Relaxed structures: La6Sn3O2

Biaxial strain was applied to La6Sn3O2 in the (001) plane. Positive strain is tensile. Indices refer to the conventional cell of the ordered crystal (I4/mmm). The atoms and the rest of the lattice relaxed, so that the only stress is the imposed one.

La6Sn3O2 (I4/mmm), relaxed in PBEsol (VASP):
{"group": "I4/mmm", "cell": {"a": 4.848, "c": 26.26}, "sites": [["La", "4e", 0, 0, 0.3042], ["La", "8g", 0, 0.5, 0.0824], ["O", "4e", 0, 0, 0.3963], ["Sn", "2a", 0, 0, 0], ["Sn", "4e", 0, 0, 0.1766]]}

La6Sn3O2 (I4/mmm), relaxed in BEEF-vdW (VASP):
{"group": "I4/mmm", "cell": {"a": 4.955, "c": 26.619}, "sites": [["La", "4e", 0, 0, 0.3043], ["La", "8g", 0, 0.5, 0.0828], ["O", "4e", 0, 0, 0.3968], ["Sn", "2a", 0, 0, 0], ["Sn", "4e", 0, 0, 0.1769]]}

La6Sn3O2 (I4/mmm), +0.8% biaxial strain in the (001) plane, relaxed in r2SCAN (VASP):
{"group": "I4/mmm", "cell": {"a": 4.959, "c": 26.404}, "sites": [["La", "4e", 0, 0, 0.3045], ["La", "8g", 0, 0.5, 0.0825], ["O", "4e", 0, 0, 0.3967], ["Sn", "2a", 0, 0, 0], ["Sn", "4e", 0, 0, 0.1764]]}

La6Sn3O2 (I4/mmm), +0.8% biaxial strain in the (001) plane, relaxed in PBEsol (VASP):
{"group": "I4/mmm", "cell": {"a": 4.887, "c": 26.121}, "sites": [["La", "4e", 0, 0, 0.3044], ["La", "8g", 0, 0.5, 0.0824], ["O", "4e", 0, 0, 0.3965], ["Sn", "2a", 0, 0, 0], ["Sn", "4e", 0, 0, 0.1763]]}

La6Sn3O2 (I4/mmm), +0.8% biaxial strain in the (001) plane, relaxed in BEEF-vdW (VASP):
{"group": "I4/mmm", "cell": {"a": 4.995, "c": 26.481}, "sites": [["La", "4e", 0, 0, 0.3045], ["La", "8g", 0, 0.5, 0.0828], ["O", "4e", 0, 0, 0.3968], ["Sn", "2a", 0, 0, 0], ["Sn", "4e", 0, 0, 0.1766]]}

La6Sn3O2 (I4/mmm), +1.6% biaxial strain in the (001) plane, relaxed in r2SCAN (VASP):
{"group": "I4/mmm", "cell": {"a": 4.999, "c": 26.271}, "sites": [["La", "4e", 0, 0, 0.3046], ["La", "8g", 0, 0.5, 0.0825], ["O", "4e", 0, 0, 0.3965], ["Sn", "2a", 0, 0, 0], ["Sn", "4e", 0, 0, 0.1761]]}

La6Sn3O2 (I4/mmm), +1.6% biaxial strain in the (001) plane, relaxed in PBEsol (VASP):
{"group": "I4/mmm", "cell": {"a": 4.926, "c": 25.983}, "sites": [["La", "4e", 0, 0, 0.3046], ["La", "8g", 0, 0.5, 0.0824], ["O", "4e", 0, 0, 0.3966], ["Sn", "2a", 0, 0, 0], ["Sn", "4e", 0, 0, 0.1759]]}

La6Sn3O2 (I4/mmm), +1.6% biaxial strain in the (001) plane, relaxed in BEEF-vdW (VASP):
{"group": "I4/mmm", "cell": {"a": 5.034, "c": 26.344}, "sites": [["La", "4e", 0, 0, 0.3047], ["La", "8g", 0, 0.5, 0.0828], ["O", "4e", 0, 0, 0.3968], ["Sn", "2a", 0, 0, 0], ["Sn", "4e", 0, 0, 0.1762]]}

La6Sn3O2 (I4/mmm), +2.4% biaxial strain in the (001) plane, relaxed in r2SCAN (VASP):
{"group": "I4/mmm", "cell": {"a": 5.038, "c": 26.134}, "sites": [["La", "4e", 0, 0, 0.3048], ["La", "8g", 0, 0.5, 0.0824], ["O", "4e", 0, 0, 0.3964], ["Sn", "2a", 0, 0, 0], ["Sn", "4e", 0, 0, 0.1757]]}

La6Sn3O2 (I4/mmm), +2.4% biaxial strain in the (001) plane, relaxed in PBEsol (VASP):
{"group": "I4/mmm", "cell": {"a": 4.965, "c": 25.845}, "sites": [["La", "4e", 0, 0, 0.3047], ["La", "8g", 0, 0.5, 0.0824], ["O", "4e", 0, 0, 0.3966], ["Sn", "2a", 0, 0, 0], ["Sn", "4e", 0, 0, 0.1756]]}

La6Sn3O2 (I4/mmm), +2.4% biaxial strain in the (001) plane, relaxed in BEEF-vdW (VASP):
{"group": "I4/mmm", "cell": {"a": 5.074, "c": 26.21}, "sites": [["La", "4e", 0, 0, 0.3048], ["La", "8g", 0, 0.5, 0.0828], ["O", "4e", 0, 0, 0.3967], ["Sn", "2a", 0, 0, 0], ["Sn", "4e", 0, 0, 0.1758]]}

La6Sn3O2 (I4/mmm), +2.4% biaxial strain in the (001) plane, other dimensions held, relaxed in r2SCAN (VASP):
{"group": "I4/mmm", "cell": {"a": 5.038, "c": 26.541}, "sites": [["La", "4e", 0, 0, 0.3055], ["La", "8g", 0, 0.5, 0.0825], ["O", "4e", 0, 0, 0.3964], ["Sn", "2a", 0, 0, 0], ["Sn", "4e", 0, 0, 0.1759]]}

La6Sn3O2 (I4/mmm), +2.4% biaxial strain in the (001) plane, other dimensions held, relaxed in PBEsol (VASP):
{"group": "I4/mmm", "cell": {"a": 4.965, "c": 26.26}, "sites": [["La", "4e", 0, 0, 0.3054], ["La", "8g", 0, 0.5, 0.0824], ["O", "4e", 0, 0, 0.3964], ["Sn", "2a", 0, 0, 0], ["Sn", "4e", 0, 0, 0.1758]]}

La6Sn3O2 (I4/mmm), +2.4% biaxial strain in the (001) plane, other dimensions held, relaxed in BEEF-vdW (VASP):
{"group": "I4/mmm", "cell": {"a": 5.074, "c": 26.62}, "sites": [["La", "4e", 0, 0, 0.3056], ["La", "8g", 0, 0.5, 0.0829], ["O", "4e", 0, 0, 0.3967], ["Sn", "2a", 0, 0, 0], ["Sn", "4e", 0, 0, 0.1761]]}
